Crystal record: Cu2CoTiSe4 (I-42m)

Cu2CoTiSe4 was modelled from Cu2CoSnSe4 (I-42m) by replacing Sn by Ti.

Method
We optimised the atoms and lattice with plane-wave r2SCAN in VASP, keeping the symmetry. We then ran vdW-DF-cx (VASP) on the result. For comparison we relaxed it with PBEsol (Quantum ESPRESSO) and the machine-learned potential PET-OMat-S.

Computing times, on virtual CPUs of a shared Intel Xeon server
Method | k-points | One run
r2SCAN (VASP) | 9×9×9 | not given
PBEsol (Quantum ESPRESSO) | 9×9×9 | 6.4 min on 16 CPUs
vdW-DF-cx (VASP) | 9×9×9 | not given
revTPSS (VASP) | 9×9×9 | not given
PET-OMat-S | n/a | under 1 s on 1 CPU
One run is the wall time to compute the 8-atom cell from scratch, at fixed geometry with those k-points, plus any analysis of its bands, orbitals and charges, which differs between methods.

The density of states is a broadened average over interpolated bands, and can be 20% or more from the value at the Fermi level itself. The spins were started parallel, and another order may lie lower.

Properties
Band gap (eV): r2SCAN gives 0.25, PBEsol gives 0.00, vdW-DF-cx gives 0.00
Formation energy (eV/atom): r2SCAN gives −0.586, PBEsol gives −0.349, PET-OMat-S gives −0.409
Spin moment per atom (μB): r2SCAN gives 0.37, PBEsol gives 0.37, vdW-DF-cx gives 0.38
Volume per atom (Å³): r2SCAN gives 21.62, PBEsol gives 20.69, PET-OMat-S gives 22.00
Bulk modulus (GPa): PET-OMat-S gives 68
Density of states at E_F (states/eV per atom): PBEsol gives 0.54, vdW-DF-cx gives 0.48

The r2SCAN gap is so narrow that the bands may be crossed or inverted.

Stability
At 0 K, PET-OMat-S finds no imaginary vibration in a supercell of 64 atoms.

Structure
Tetragonal, I-42m (No. 121), with a = 5.614 Å, c = 10.976 Å
Co 2a (0, 0, 0)
Cu 4d (0, 1/2, 1/4)
Se 8i (0.249, 0.249, 0.1263)
Ti 2b (0, 0, 1/2)